Relaxed structures: Ca3TeO6

In Ca3TeO6, one Ca atom in 12 (6-fold site) was replaced by Ag, Cd or Pb. All runs used one cell of 40 atoms, in which the atoms and the lattice relaxed.

Ca3TeO6 (P21/c), relaxed in HISS:
{"group": "P2_1/c", "cell": {"a": 5.547, "b": 5.779, "c": 9.706, "beta": 124.58}, "sites": [["Ca", "2a", 0, 0, 0], ["Ca", "4e", 0.2287, 0.0534, 0.7446], ["O", "4e", 0.173, 0.1779, 0.4516], ["O", "4e", 0.2606, 0.7288, 0.43], ["O", "4e", 0.3889, 0.0542, 0.2773], ["Te", "2d", 0.5, 0, 0.5]]}

Ag substituting for Ca (6-fold site) in Ca3TeO6 (P21/c), 1 in 12, spin-polarized, relaxed in HSE06:
{"group": "P-1", "cell": {"a": 7.965, "b": 7.996, "c": 9.804, "alpha": 112.68, "beta": 112.71, "gamma": 92.35}, "sites": [["Ag", "1f", 0.5, 0, 0.5], ["Ca", "1g", 0, 0.5, 0.5], ["Ca", "2i", 0.1423, 0.592, 0.2491], ["Ca", "2i", 0.1707, 0.1095, 0.2625], ["Ca", "2i", 0.2458, 0.2498, 0.9995], ["Ca", "2i", 0.3409, 0.3903, 0.7463], ["Ca", "2i", 0.3668, 0.9201, 0.7586], ["O", "2i", 0.0109, 0.7438, 0.4295], ["O", "2i", 0.0149, 0.2443, 0.0875], ["O", "2i", 0.0835, 0.0278, 0.7204], ["O", "2i", 0.1745, 0.4897, 0.9402], ["O", "2i", 0.2282, 0.6692, 0.7744], ["O", "2i", 0.2482, 0.4263, 0.4551], ["O", "2i", 0.2587, 0.8227, 0.207], ["O", "2i", 0.2607, 0.0749, 0.5473], ["O", "2i", 0.3209, 0.003, 0.0456], ["O", "2i", 0.4164, 0.4688, 0.2782], ["O", "2i", 0.4828, 0.7615, 0.5692], ["O", "2i", 0.4944, 0.265, 0.9301], ["Te", "1b", 0, 0, 0.5], ["Te", "1h", 0.5, 0.5, 0.5], ["Te", "2i", 0.2449, 0.7465, 0.9921]]}

Ag substituting for Ca (6-fold site) in Ca3TeO6 (P21/c), 1 in 12, spin-polarized, relaxed in PBEsol:
{"group": "P-1", "cell": {"a": 7.952, "b": 8.007, "c": 9.746, "alpha": 112.65, "beta": 112.68, "gamma": 92.49}, "sites": [["Ag", "1f", 0.5, 0, 0.5], ["Ca", "1g", 0, 0.5, 0.5], ["Ca", "2i", 0.1427, 0.5912, 0.2483], ["Ca", "2i", 0.1727, 0.1095, 0.263], ["Ca", "2i", 0.2457, 0.2497, 0.9994], ["Ca", "2i", 0.3406, 0.3916, 0.7464], ["Ca", "2i", 0.366, 0.9216, 0.7589], ["O", "2i", 0.0109, 0.7413, 0.428], ["O", "2i", 0.0172, 0.244, 0.0881], ["O", "2i", 0.0839, 0.0269, 0.7235], ["O", "2i", 0.1732, 0.4882, 0.9407], ["O", "2i", 0.229, 0.6682, 0.7717], ["O", "2i", 0.2456, 0.4231, 0.4549], ["O", "2i", 0.2598, 0.825, 0.2114], ["O", "2i", 0.2639, 0.0783, 0.5497], ["O", "2i", 0.3229, 0.0053, 0.0462], ["O", "2i", 0.4142, 0.47, 0.2749], ["O", "2i", 0.4817, 0.7621, 0.5719], ["O", "2i", 0.4912, 0.2652, 0.9289], ["Te", "1b", 0, 0, 0.5], ["Te", "1h", 0.5, 0.5, 0.5], ["Te", "2i", 0.2454, 0.7469, 0.9924]]}

Ag substituting for Ca (6-fold site) in Ca3TeO6 (P21/c), 1 in 12, spin-polarized, relaxed in r2SCAN:
{"group": "P-1", "cell": {"a": 7.975, "b": 8.021, "c": 9.77, "alpha": 112.7, "beta": 112.71, "gamma": 92.48}, "sites": [["Ag", "1f", 0.5, 0, 0.5], ["Ca", "1g", 0, 0.5, 0.5], ["Ca", "2i", 0.1434, 0.5914, 0.249], ["Ca", "2i", 0.1717, 0.1086, 0.262], ["Ca", "2i", 0.246, 0.2498, 0.9995], ["Ca", "2i", 0.3406, 0.392, 0.7469], ["Ca", "2i", 0.3651, 0.9208, 0.758], ["O", "2i", 0.013, 0.7437, 0.4304], ["O", "2i", 0.0148, 0.2424, 0.0858], ["O", "2i", 0.0834, 0.0291, 0.7225], ["O", "2i", 0.1735, 0.4898, 0.9412], ["O", "2i", 0.2271, 0.6689, 0.7728], ["O", "2i", 0.2473, 0.424, 0.4551], ["O", "2i", 0.2612, 0.0775, 0.5486], ["O", "2i", 0.2615, 0.8241, 0.2104], ["O", "2i", 0.3224, 0.0037, 0.0461], ["O", "2i", 0.4153, 0.4687, 0.2762], ["O", "2i", 0.4809, 0.7602, 0.57], ["O", "2i", 0.4936, 0.2663, 0.9307], ["Te", "1b", 0, 0, 0.5], ["Te", "1h", 0.5, 0.5, 0.5], ["Te", "2i", 0.2454, 0.7469, 0.9927]]}

Ag substituting for Ca (6-fold site) in Ca3TeO6 (P21/c), 1 in 12, spin-polarized, relaxed in HISS:
{"group": "P-1", "cell": {"a": 7.927, "b": 7.961, "c": 9.752, "alpha": 112.76, "beta": 112.75, "gamma": 92.3}, "sites": [["Ag", "1f", 0.5, 0, 0.5], ["Ca", "1g", 0, 0.5, 0.5], ["Ca", "2i", 0.1427, 0.5915, 0.2492], ["Ca", "2i", 0.1697, 0.1093, 0.2615], ["Ca", "2i", 0.2461, 0.2494, 0.9991], ["Ca", "2i", 0.341, 0.3898, 0.7457], ["Ca", "2i", 0.3663, 0.9185, 0.7573], ["O", "2i", 0.0103, 0.7446, 0.4297], ["O", "2i", 0.0131, 0.2435, 0.0854], ["O", "2i", 0.0836, 0.028, 0.7197], ["O", "2i", 0.1753, 0.4913, 0.9415], ["O", "2i", 0.2273, 0.6693, 0.7754], ["O", "2i", 0.249, 0.4268, 0.4552], ["O", "2i", 0.2597, 0.0721, 0.5458], ["O", "2i", 0.2611, 0.8231, 0.2078], ["O", "2i", 0.3205, 0.0021, 0.046], ["O", "2i", 0.4167, 0.4665, 0.2784], ["O", "2i", 0.4822, 0.7599, 0.5661], ["O", "2i", 0.495, 0.2646, 0.9302], ["Te", "1b", 0, 0, 0.5], ["Te", "1h", 0.5, 0.5, 0.5], ["Te", "2i", 0.2455, 0.7467, 0.9928]]}

Cd substituting for Ca (6-fold site) in Ca3TeO6 (P21/c), 1 in 12, relaxed in HSE06:
{"group": "P-1", "cell": {"a": 8.029, "b": 8.04, "c": 9.736, "alpha": 113.03, "beta": 113.18, "gamma": 92.38}, "sites": [["Ca", "1g", 0, 0.5, 0.5], ["Ca", "2i", 0.1423, 0.5893, 0.2454], ["Ca", "2i", 0.1659, 0.1087, 0.2578], ["Ca", "2i", 0.2489, 0.2492, 0.9994], ["Ca", "2i", 0.3393, 0.3912, 0.7442], ["Ca", "2i", 0.3598, 0.9139, 0.7535], ["Cd", "1f", 0.5, 0, 0.5], ["O", "2i", 0.0064, 0.2339, 0.0712], ["O", "2i", 0.0158, 0.7439, 0.4296], ["O", "2i", 0.0825, 0.0276, 0.7232], ["O", "2i", 0.1748, 0.4967, 0.9511], ["O", "2i", 0.2235, 0.668, 0.7764], ["O", "2i", 0.2469, 0.4243, 0.4524], ["O", "2i", 0.2554, 0.0767, 0.5499], ["O", "2i", 0.2773, 0.8326, 0.2241], ["O", "2i", 0.3257, 0.0042, 0.0502], ["O", "2i", 0.4158, 0.47, 0.2759], ["O", "2i", 0.4825, 0.7567, 0.5697], ["O", "2i", 0.4929, 0.2658, 0.9289], ["Te", "1b", 0, 0, 0.5], ["Te", "1h", 0.5, 0.5, 0.5], ["Te", "2i", 0.2502, 0.7501, 0.9994]]}

Cd substituting for Ca (6-fold site) in Ca3TeO6 (P21/c), 1 in 12, relaxed in PBEsol:
{"group": "P-1", "cell": {"a": 8.015, "b": 8.027, "c": 9.697, "alpha": 112.93, "beta": 113.12, "gamma": 92.54}, "sites": [["Ca", "1g", 0, 0.5, 0.5], ["Ca", "2i", 0.1425, 0.588, 0.2455], ["Ca", "2i", 0.1672, 0.1086, 0.2584], ["Ca", "2i", 0.2488, 0.2493, 0.9994], ["Ca", "2i", 0.3381, 0.3918, 0.7443], ["Ca", "2i", 0.3596, 0.9155, 0.7538], ["Cd", "1f", 0.5, 0, 0.5], ["O", "2i", 0.0095, 0.2344, 0.0731], ["O", "2i", 0.0159, 0.7411, 0.4284], ["O", "2i", 0.0833, 0.0267, 0.7258], ["O", "2i", 0.1733, 0.4938, 0.9499], ["O", "2i", 0.2247, 0.6675, 0.7738], ["O", "2i", 0.2441, 0.4228, 0.4515], ["O", "2i", 0.2583, 0.0793, 0.551], ["O", "2i", 0.2755, 0.8331, 0.2263], ["O", "2i", 0.3273, 0.007, 0.0511], ["O", "2i", 0.4151, 0.4712, 0.2735], ["O", "2i", 0.4828, 0.7596, 0.5717], ["O", "2i", 0.49, 0.2656, 0.9274], ["Te", "1b", 0, 0, 0.5], ["Te", "1h", 0.5, 0.5, 0.5], ["Te", "2i", 0.2502, 0.7501, 0.9991]]}

Cd substituting for Ca (6-fold site) in Ca3TeO6 (P21/c), 1 in 12, relaxed in r2SCAN:
{"group": "P-1", "cell": {"a": 8.035, "b": 8.044, "c": 9.72, "alpha": 112.98, "beta": 113.14, "gamma": 92.5}, "sites": [["Ca", "1g", 0, 0.5, 0.5], ["Ca", "2i", 0.1431, 0.5884, 0.2459], ["Ca", "2i", 0.1665, 0.1079, 0.2575], ["Ca", "2i", 0.2489, 0.2492, 0.9994], ["Ca", "2i", 0.3384, 0.3922, 0.7447], ["Ca", "2i", 0.3588, 0.9147, 0.7531], ["Cd", "1f", 0.5, 0, 0.5], ["O", "2i", 0.007, 0.2329, 0.0707], ["O", "2i", 0.0169, 0.7433, 0.4302], ["O", "2i", 0.0827, 0.0284, 0.7247], ["O", "2i", 0.1738, 0.4957, 0.9507], ["O", "2i", 0.2228, 0.668, 0.775], ["O", "2i", 0.2458, 0.4233, 0.4519], ["O", "2i", 0.2563, 0.078, 0.5502], ["O", "2i", 0.278, 0.8327, 0.2256], ["O", "2i", 0.3268, 0.0053, 0.0507], ["O", "2i", 0.4158, 0.4693, 0.2745], ["O", "2i", 0.4815, 0.7573, 0.5692], ["O", "2i", 0.4922, 0.2668, 0.9293], ["Te", "1b", 0, 0, 0.5], ["Te", "1h", 0.5, 0.5, 0.5], ["Te", "2i", 0.2503, 0.7502, 0.9994]]}

Cd substituting for Ca (6-fold site) in Ca3TeO6 (P21/c), 1 in 12, relaxed in HISS:
{"group": "P-1", "cell": {"a": 7.994, "b": 8.005, "c": 9.687, "alpha": 113.06, "beta": 113.2, "gamma": 92.35}, "sites": [["Ca", "1g", 0, 0.5, 0.5], ["Ca", "2i", 0.1424, 0.5893, 0.2455], ["Ca", "2i", 0.1655, 0.1086, 0.2571], ["Ca", "2i", 0.2489, 0.2491, 0.9992], ["Ca", "2i", 0.3393, 0.3911, 0.7441], ["Ca", "2i", 0.3596, 0.9134, 0.7532], ["Cd", "1f", 0.5, 0, 0.5], ["O", "2i", 0.005, 0.2336, 0.07], ["O", "2i", 0.015, 0.7448, 0.4298], ["O", "2i", 0.0822, 0.0279, 0.7224], ["O", "2i", 0.1755, 0.498, 0.952], ["O", "2i", 0.2227, 0.6681, 0.7772], ["O", "2i", 0.248, 0.425, 0.4528], ["O", "2i", 0.2544, 0.075, 0.5492], ["O", "2i", 0.279, 0.8328, 0.2239], ["O", "2i", 0.3251, 0.0032, 0.0499], ["O", "2i", 0.416, 0.4687, 0.2764], ["O", "2i", 0.4822, 0.7554, 0.5681], ["O", "2i", 0.4939, 0.2658, 0.9295], ["Te", "1b", 0, 0, 0.5], ["Te", "1h", 0.5, 0.5, 0.5], ["Te", "2i", 0.2505, 0.7502, 0.9997]]}

Pb substituting for Ca (6-fold site) in Ca3TeO6 (P21/c), 1 in 12, relaxed in HSE06:
{"group": "P-1", "cell": {"a": 8.097, "b": 8.1, "c": 9.807, "alpha": 112.71, "beta": 113.11, "gamma": 92.71}, "sites": [["Ca", "1g", 0, 0.5, 0.5], ["Ca", "2i", 0.0876, 0.6376, 0.2448], ["Ca", "2i", 0.106, 0.1605, 0.2483], ["Ca", "2i", 0.2455, 0.2478, 0.9932], ["Ca", "2i", 0.3863, 0.3427, 0.7363], ["Ca", "2i", 0.4138, 0.8597, 0.7649], ["O", "2i", 0.0046, 0.0806, 0.7159], ["O", "2i", 0.0069, 0.3248, 0.0543], ["O", "2i", 0.0688, 0.2533, 0.549], ["O", "2i", 0.162, 0.7219, 0.7731], ["O", "2i", 0.2351, 0.0014, 0.069], ["O", "2i", 0.2549, 0.5445, 0.4452], ["O", "2i", 0.2565, 0.4879, 0.9166], ["O", "2i", 0.2579, 0.0013, 0.5969], ["O", "2i", 0.3298, 0.7581, 0.2102], ["O", "2i", 0.4008, 0.259, 0.4601], ["O", "2i", 0.4587, 0.4074, 0.2729], ["O", "2i", 0.497, 0.8212, 0.0361], ["Pb", "1f", 0.5, 0, 0.5], ["Te", "1b", 0, 0, 0.5], ["Te", "1h", 0.5, 0.5, 0.5], ["Te", "2i", 0.2474, 0.7446, 0.994]]}

Pb substituting for Ca (6-fold site) in Ca3TeO6 (P21/c), 1 in 12, relaxed in PBEsol:
{"group": "P-1", "cell": {"a": 8.082, "b": 8.083, "c": 9.77, "alpha": 112.65, "beta": 113.04, "gamma": 92.86}, "sites": [["Ca", "1g", 0, 0.5, 0.5], ["Ca", "2i", 0.0865, 0.638, 0.2451], ["Ca", "2i", 0.1058, 0.1619, 0.2476], ["Ca", "2i", 0.2447, 0.2465, 0.9918], ["Ca", "2i", 0.387, 0.3432, 0.7366], ["Ca", "2i", 0.4148, 0.859, 0.765], ["O", "2i", 0.0024, 0.0802, 0.7179], ["O", "2i", 0.01, 0.3263, 0.0556], ["O", "2i", 0.0692, 0.2569, 0.5514], ["O", "2i", 0.1612, 0.7224, 0.7707], ["O", "2i", 0.2352, 0.0045, 0.0705], ["O", "2i", 0.2534, 0.5481, 0.4467], ["O", "2i", 0.2566, 0.4849, 0.9158], ["O", "2i", 0.2613, 0.0036, 0.6004], ["O", "2i", 0.3304, 0.7566, 0.2127], ["O", "2i", 0.3969, 0.2575, 0.4611], ["O", "2i", 0.4568, 0.4052, 0.2696], ["O", "2i", 0.4995, 0.8231, 0.0366], ["Pb", "1f", 0.5, 0, 0.5], ["Te", "1b", 0, 0, 0.5], ["Te", "1h", 0.5, 0.5, 0.5], ["Te", "2i", 0.2475, 0.7446, 0.9942]]}

Pb substituting for Ca (6-fold site) in Ca3TeO6 (P21/c), 1 in 12, relaxed in r2SCAN:
{"group": "P-1", "cell": {"a": 8.102, "b": 8.102, "c": 9.788, "alpha": 112.63, "beta": 113.05, "gamma": 92.87}, "sites": [["Ca", "1g", 0, 0.5, 0.5], ["Ca", "2i", 0.0867, 0.6383, 0.2451], ["Ca", "2i", 0.1058, 0.1625, 0.2481], ["Ca", "2i", 0.2447, 0.2462, 0.9919], ["Ca", "2i", 0.3878, 0.3432, 0.7378], ["Ca", "2i", 0.4147, 0.8586, 0.7641], ["O", "2i", 0.0034, 0.0797, 0.7167], ["O", "2i", 0.0079, 0.3258, 0.0545], ["O", "2i", 0.0692, 0.2549, 0.5503], ["O", "2i", 0.162, 0.7212, 0.772], ["O", "2i", 0.2347, 0.0022, 0.0693], ["O", "2i", 0.2548, 0.5468, 0.4471], ["O", "2i", 0.2574, 0.4869, 0.9174], ["O", "2i", 0.2589, 0.0021, 0.5985], ["O", "2i", 0.3298, 0.7578, 0.2117], ["O", "2i", 0.3991, 0.2588, 0.461], ["O", "2i", 0.456, 0.4062, 0.2709], ["O", "2i", 0.4982, 0.822, 0.0368], ["Pb", "1f", 0.5, 0, 0.5], ["Te", "1b", 0, 0, 0.5], ["Te", "1h", 0.5, 0.5, 0.5], ["Te", "2i", 0.2476, 0.7445, 0.9943]]}

Pb substituting for Ca (6-fold site) in Ca3TeO6 (P21/c), 1 in 12, relaxed in HISS:
{"group": "P-1", "cell": {"a": 8.063, "b": 8.066, "c": 9.758, "alpha": 112.71, "beta": 113.13, "gamma": 92.7}, "sites": [["Ca", "1g", 0, 0.5, 0.5], ["Ca", "2i", 0.0875, 0.6379, 0.2449], ["Ca", "2i", 0.1063, 0.161, 0.2482], ["Ca", "2i", 0.2454, 0.2475, 0.993], ["Ca", "2i", 0.3867, 0.3431, 0.7368], ["Ca", "2i", 0.4134, 0.8597, 0.7646], ["O", "2i", 0.0049, 0.0799, 0.715], ["O", "2i", 0.0057, 0.3242, 0.0536], ["O", "2i", 0.0681, 0.2523, 0.5489], ["O", "2i", 0.162, 0.721, 0.7738], ["O", "2i", 0.2351, 0.0001, 0.0684], ["O", "2i", 0.2561, 0.5444, 0.4459], ["O", "2i", 0.2565, 0.489, 0.9174], ["O", "2i", 0.2568, 0.0012, 0.5962], ["O", "2i", 0.3296, 0.7587, 0.2097], ["O", "2i", 0.4017, 0.2603, 0.461], ["O", "2i", 0.4575, 0.4071, 0.2735], ["O", "2i", 0.4959, 0.8203, 0.0358], ["Pb", "1f", 0.5, 0, 0.5], ["Te", "1b", 0, 0, 0.5], ["Te", "1h", 0.5, 0.5, 0.5], ["Te", "2i", 0.2474, 0.7445, 0.9941]]}
